Relaxed structures from a DFT study of interstitial P in SrTiO3 (Pm-3m)

They can include metastable forms and reference structures, such as a clean host or a free molecule. Learned potentials proposed many of the starting structures, and made any amorphous part.

A periodic cell (O36PSr12Ti12, charge +1), relaxed in DD-RSH-CAM:
61
Lattice="3.9067 7.8133 3.9067 3.9067 3.9067 -7.8133 -3.9067 7.8133 -3.9067" pbc="T T T"
O -0.088 9.767 -9.663
Ti 2.022 9.718 -9.608
O 1.983 11.613 -9.36
Sr 0.02 11.762 -7.859
Sr 3.84 15.579 -7.86
Sr 0.041 7.799 -7.816
Sr 3.903 7.769 -7.775
O 1.984 9.586 -7.778
O 1.884 13.712 -7.79
O 3.895 5.732 -6.017
Ti 1.983 13.691 -5.997
Ti 2.002 5.862 -5.851
O 2.067 7.782 -5.865
O -0.004 9.739 -5.917
Ti 2.025 9.826 -5.875
O 3.904 9.806 -5.897
Ti -1.903 9.945 -5.912
O 1.955 11.703 -5.899
O 3.857 13.693 -5.913
O 1.89 15.614 -5.866
O 5.81 7.825 -5.84
O 0.005 13.621 -5.758
O -0.06 5.943 -5.726
O -2.125 7.877 -5.569
Sr 4.056 7.794 -3.962
O -1.909 10.193 -4.038
Sr 3.894 11.681 -3.963
Sr 0.038 3.934 -3.914
O 2.115 5.882 -3.936
P -1.89 7.773 -3.949
Sr 0.72 7.84 -3.884
O 5.798 9.733 -3.908
O 2.036 9.853 -3.915
Sr 0.054 11.685 -3.895
Sr 7.221 11.696 -3.924
O 5.728 13.691 -3.927
O -2.166 6.168 -3.826
O 2.009 13.732 -3.83
Ti -1.946 9.485 -2.256
O 1.982 3.946 -2.181
Ti 1.971 13.588 -2.056
O -0.063 2.062 -1.951
O -0.015 5.818 -2.019
O 0.012 9.703 -2.037
O -0.037 13.642 -2.011
Ti 2.056 5.847 -1.904
O 2.041 7.801 -1.88
Ti 5.876 9.713 -1.902
Ti 2.011 9.767 -1.892
O 3.863 9.787 -1.915
O 5.75 11.712 -1.925
O 1.942 11.769 -1.859
O 1.907 5.771 -0.043
Sr 0.066 7.837 -0.009
Sr 3.892 7.814 0.025
O 5.776 9.636 0.028
O 1.908 9.791 -0.025
O 1.864 11.757 1.84
Ti 1.962 5.723 1.915
O 1.921 7.862 1.88
Ti 1.96 9.788 1.917

A periodic cell (O36PSr12Ti12, net moment 1 μB), relaxed in DD-RSH-CAM:
61
Lattice="3.9067 7.8133 3.9067 3.9067 3.9067 -7.8133 -3.9067 7.8133 -3.9067" pbc="T T T"
Ti 1.958 9.89 -9.758
O -0.004 10.051 -9.781
O -1.895 9.761 -7.795
O 1.919 9.782 -7.814
Sr 3.926 11.718 -7.77
O 2.039 13.69 -7.844
Sr 3.93 15.675 -7.763
Sr 0.018 11.546 -7.375
Ti 1.787 5.959 -5.862
O 1.724 7.875 -5.906
O 3.917 9.675 -5.902
O 0.028 13.7 -5.89
Ti 1.973 13.713 -5.851
Ti 5.821 13.716 -5.852
O 2.066 15.601 -5.876
P 3.921 5.015 -5.839
O 3.881 6.596 -5.838
Ti -1.981 9.741 -5.805
Ti 1.98 9.718 -5.81
O 1.961 11.698 -5.829
O 3.918 13.601 -5.843
O 5.754 15.601 -5.841
O -0.025 9.788 -5.73
Sr 3.902 11.717 -3.955
Sr -0.03 3.898 -3.866
O 1.91 5.901 -3.93
Sr -0.006 7.843 -3.914
O 2.06 9.72 -3.907
O -1.998 9.792 -3.878
O 5.854 9.775 -3.923
Sr 0.04 11.751 -3.892
O 1.958 13.688 -3.927
O 5.848 13.656 -3.895
Sr 3.863 15.674 -3.912
Sr 3.969 7.865 -3.762
O 0.03 5.677 -1.974
Ti 1.906 5.853 -1.972
O -1.526 7.722 -1.959
O 0.086 9.833 -2.028
O 2.042 11.713 -1.991
Ti 1.952 13.616 -1.973
O 0.036 13.676 -2.027
O 3.835 13.757 -1.981
O 1.912 15.652 -1.955
O 1.996 3.901 -1.943
O 1.871 7.783 -1.929
O 3.884 9.558 -1.884
Ti 2.02 9.732 -1.923
Ti -1.75 9.868 -1.94
Ti 5.857 9.892 -1.925
O 5.418 11.627 -1.943
O -1.72 11.776 -1.944
Sr -0.041 3.954 -0.126
O 1.949 5.839 -0.018
Sr 3.915 7.791 -0.028
O 1.923 9.796 -0.008
O 1.916 13.643 -0.024
Ti 1.927 5.816 1.907
O 1.968 7.791 1.901
O 3.891 9.797 1.937
Sr 3.861 7.646 3.504

A periodic cell (O36PSr12Ti12, charge -1), relaxed in DD-RSH-CAM:
61
Lattice="3.9067 7.8133 3.9067 3.9067 3.9067 -7.8133 -3.9067 7.8133 -3.9067" pbc="T T T"
Ti 1.947 9.889 -9.76
O 0.003 10.033 -9.795
Sr -0.023 7.85 -7.812
O -1.902 9.769 -7.801
O 1.921 9.794 -7.811
Sr 3.923 11.72 -7.767
O 2.06 13.699 -7.809
Sr 3.913 15.665 -7.794
Sr 0.033 11.586 -7.334
O -0.051 5.94 -5.884
Ti 1.869 5.909 -5.865
O 1.777 7.868 -5.911
O 3.912 9.693 -5.898
Ti 1.981 13.724 -5.859
O 2.066 15.625 -5.864
O 5.749 15.626 -5.858
P 3.907 4.914 -5.839
O 3.911 6.576 -5.837
Ti -1.964 9.748 -5.805
Ti 1.983 9.698 -5.812
O 1.97 11.709 -5.802
O 3.913 13.611 -5.849
Ti 5.812 13.719 -5.843
O -0.016 9.75 -5.749
Sr 3.902 11.719 -3.958
O 1.866 5.942 -3.899
Sr 0.012 7.833 -3.935
O 2.05 9.71 -3.9
O -1.957 9.825 -3.903
O 5.846 9.79 -3.921
Sr 0.026 11.733 -3.873
O 1.966 13.698 -3.919
O 5.814 13.694 -3.925
Sr 3.961 7.857 -3.779
O -0.013 2.007 -1.962
Ti 1.883 5.857 -1.983
O 3.93 5.915 -1.977
O -1.495 7.728 -1.97
O 0.07 9.836 -2.027
O 2.049 11.71 -2.007
O 0.035 13.647 -2.036
Ti 1.99 13.621 -1.981
O 1.92 15.65 -1.967
O 1.993 3.904 -1.949
O 0.02 5.668 -1.946
O 1.854 7.787 -1.892
O 3.884 9.556 -1.881
Ti 1.98 9.732 -1.918
Ti -1.838 9.815 -1.94
Ti 5.846 9.896 -1.924
O 5.39 11.639 -1.945
O -1.754 11.771 -1.936
Sr -0.035 3.938 -0.103
O 1.945 5.831 -0.011
Sr 3.908 7.787 -0.03
O 1.918 9.817 -0.01
Sr 3.865 11.714 0.039
O 1.94 13.649 -0.024
Ti 1.94 5.794 1.904
O 1.96 7.806 1.89
Sr 3.867 7.669 3.465
